Crystal record: CuCrO3 (Cc)

The starting structure is that of BiMnO3 (Cc), with Bi replaced by Cr, and Mn replaced by Cu.

Method
VASP relaxed the atoms and the lattice in PBE+U, with PBE PAW potentials (O, Cr_pv, Cu), a 520 eV cutoff, Gaussian smearing of 0.05 eV, U = 3.7 eV on Cr d and 5×5×3 k-points along the computed cell's own vectors. r2SCAN was run once at that geometry, with no U, from the same starting spins. Its potential for Cr has the 3p shell in the core. The spins are collinear and spin–orbit coupling is left out, so no moment has an orbital part. An atom's moment is the part within a sphere round it, so the atoms' moments needn't add up to the cell's. In a test, such moments on V to Ni lay typically 0.2 to 0.4 μB from measured ordered moments. In a test, a search of spin orders like the one below ended with antiparallel spins for three in four known antiferromagnets, and with parallel ones for seven in eight ferromagnets.

Computing times, on virtual CPUs of a shared server
Method | k-points | Work | Runs | Total CPU time
PBE+U (VASP) | 5×5×3 | 1 cell of 20 atoms, relaxed | 7 | 3 h
r2SCAN (VASP) | 5×5×3 | 1 cell of 20 atoms, fixed geometry | 1 | 54 min
A total includes any relaxation, mostly from another method's geometry, and further runs for band edges, spin states, other properties or references, whose cells and meshes can differ.

The atoms moved far, or the cell changed much in shape, as it relaxed. So its bonds may not be those of the starting structure. In a metal, r2SCAN tends to overstate moments. The PBE+U formation energy is against the pure elements, each relaxed by the same method but with no U on Cr. It includes the fitted corrections of Wang et al. (2021) that the Materials Project uses: −0.687 eV for each O and −1.999 eV for each Cr. In a test on known compounds, such values lay typically 0.05 eV per atom from measured enthalpies, and over 0.18 in one case of ten. It doesn't show whether the crystal is stable against other compounds.

Results
Property | Method and value
Net spin moment of the 20-atom cell | PBE+U gives 11.96 μB, r2SCAN gives 11.94 μB
Formation energy | PBE+U gives −1.450 eV/atom
Volume | PBE+U gives 10.83 Å³ per atom

In PBE+U the state given has parallel spins, and no gap or one of under 0.1 eV. Its spins started with sizes of 4 μB on Cr and 1 μB on Cu. The crystal was first relaxed from a start with parallel spins, and two other patterns of signs were then tried at that geometry. The first state is the one given. The nearest other had antiparallel spins that cancel, and lay 3 meV per atom of Cr above it. So small a difference leaves the true order open. The relaxation kept the symmetry of the atoms and their starting spins. Any distortions of under 0.02 Å were then averaged out.

Structure
The crystal is monoclinic (Cc). Its 20-atom cell in POSCAR format:
CuCrO3
1.0
4.9776 -2.6275 -0.3734
4.9776 2.6275 -0.3734
-4.3106 0 8.6052
O Cr Cu
12 4 4
Direct
0.9607 0.1823 0.9368
0.1823 0.9607 0.4368
0.8356 0.0503 0.5374
0.0503 0.8356 0.0374
0.4903 0.7805 0.8809
0.7805 0.4903 0.3809
0.2391 0.5071 0.6046
0.5071 0.2391 0.1046
0.7215 0.8335 0.6781
0.8335 0.7215 0.1781
0.1972 0.3213 0.8111
0.3213 0.1972 0.3111
0.9635 0.3706 0.5875
0.3706 0.9635 0.0875
0.6208 0.0541 0.8984
0.0541 0.6208 0.3984
0.8549 0.0987 0.2607
0.0987 0.8549 0.7607
0.013 0.5063 0.9853
0.5063 0.013 0.4853

Spin moments in μB, in the same order of atoms:
PBE+U: −0.01 −0.01 −0.02 −0.02 −0.08 −0.08 −0.07 −0.07 −0.01 −0.01 −0.04 −0.04 2.95 2.95 2.94 2.94 0.04 0.04 0.08 0.08
r2SCAN: 0.01 0.01 −0.02 −0.02 −0.08 −0.08 −0.05 −0.05 0.03 0.03 −0.03 −0.03 2.81 2.81 2.80 2.80 0.12 0.12 0.20 0.20